Relaxed structures: CuWO4

In CuWO4, one W atom in 4 was replaced by Nb or Ta. All runs used one cell of 24 atoms, in which the atoms and the lattice relaxed.

Nb substituting for W in CuWO4 (P-1), 1 in 4, spin-polarized, not the ground state, relaxed in r2SCAN:
24
Lattice="-4.4752 4.8636 0.0094 4.9725 4.9279 0.1198 3.9204 -0.1825 -5.7465" pbc="T T T"
O 2.898 4.972 -5.199
O 7.662 5.003 -5.077
O 5.51 1.949 -5.021
O 5.712 6.875 -4.895
W 2.001 3.457 -4.743
W 6.697 3.548 -4.685
O 3.194 2.655 -3.708
Cu -0.141 5.965 -3.709
Cu 4.542 6.017 -3.635
O 3.371 7.527 -3.631
O 0.857 4.302 -3.522
O 5.551 4.33 -3.405
O -1.136 5.28 -2.156
O 3.612 5.211 -2.13
O 1.018 2.053 -1.992
O 1.127 6.982 -1.96
Cu -0.096 3.624 -1.948
Cu 4.569 3.622 -1.937
W -2.292 6.074 -0.942
Nb 2.402 6.151 -0.909
O -1.294 2.797 -0.685
O -1.03 7.696 -0.647
O -3.236 4.613 -0.504
O 1.514 4.606 -0.368

Nb substituting for W in CuWO4 (P-1), 1 in 4, spin-polarized, not the ground state, relaxed in PBEsol:
24
Lattice="-4.4422 4.8443 0.0217 4.9625 4.9331 0.1484 3.8923 -0.1956 -5.7547" pbc="T T T"
O 2.894 4.95 -5.189
O 7.642 4.995 -5.09
O 5.461 1.929 -4.995
O 5.696 6.848 -4.869
W 1.974 3.436 -4.744
W 6.661 3.546 -4.694
O 3.171 2.631 -3.699
Cu -0.131 5.954 -3.669
Cu 4.535 6.014 -3.617
O 3.383 7.499 -3.623
O 0.842 4.284 -3.499
O 5.532 4.349 -3.411
O -1.116 5.25 -2.135
O 3.606 5.225 -2.136
O 1.005 2.061 -1.964
Cu -0.103 3.601 -1.943
Cu 4.553 3.615 -1.924
O 1.165 6.962 -1.934
W -2.258 6.066 -0.895
Nb 2.425 6.136 -0.889
O -1.281 2.792 -0.675
O -1.017 7.656 -0.607
O -3.208 4.591 -0.461
O 1.52 4.589 -0.351

Ta substituting for W in CuWO4 (P-1), 1 in 4, spin-polarized, not the ground state, relaxed in r2SCAN:
24
Lattice="-4.462 4.8641 0.0264 4.962 4.9331 0.1087 3.9281 -0.1852 -5.7593" pbc="T T T"
O 2.918 4.972 -5.196
O 7.643 5.011 -5.111
O 5.509 1.946 -5.04
O 5.712 6.876 -4.917
W 2.008 3.466 -4.744
W 6.671 3.55 -4.706
O 3.197 2.651 -3.717
Cu -0.12 5.968 -3.698
Cu 4.536 6.024 -3.646
O 3.376 7.539 -3.648
O 0.868 4.299 -3.521
O 5.542 4.332 -3.419
O 3.608 5.223 -2.133
O -1.121 5.277 -2.148
O 1.022 2.048 -2.001
O 1.141 6.98 -1.967
Cu -0.069 3.632 -1.926
Cu 4.567 3.622 -1.942
W -2.269 6.078 -0.935
Ta 2.418 6.158 -0.89
O -1.284 2.796 -0.679
O -1.019 7.689 -0.639
O -3.218 4.617 -0.488
O 1.501 4.591 -0.382

Ta substituting for W in CuWO4 (P-1), 1 in 4, spin-polarized, not the ground state, relaxed in PBEsol:
24
Lattice="-4.4334 4.8462 0.0346 4.9556 4.9382 0.1398 3.8992 -0.1976 -5.7637" pbc="T T T"
O 2.911 4.953 -5.187
O 7.628 4.999 -5.116
O 5.462 1.928 -5.011
O 5.698 6.851 -4.885
W 1.981 3.447 -4.743
W 6.639 3.546 -4.709
O 3.176 2.629 -3.706
Cu -0.11 5.959 -3.656
Cu 4.531 6.021 -3.625
O 3.386 7.509 -3.638
O 0.853 4.283 -3.497
O 5.525 4.353 -3.42
O -1.104 5.25 -2.129
O 3.598 5.233 -2.142
O 1.008 2.055 -1.972
Cu -0.079 3.609 -1.924
Cu 4.55 3.618 -1.927
O 1.172 6.965 -1.943
W -2.24 6.071 -0.892
Ta 2.439 6.146 -0.87
O -1.273 2.791 -0.669
O -1.01 7.653 -0.602
O -3.194 4.595 -0.449
O 1.508 4.578 -0.363
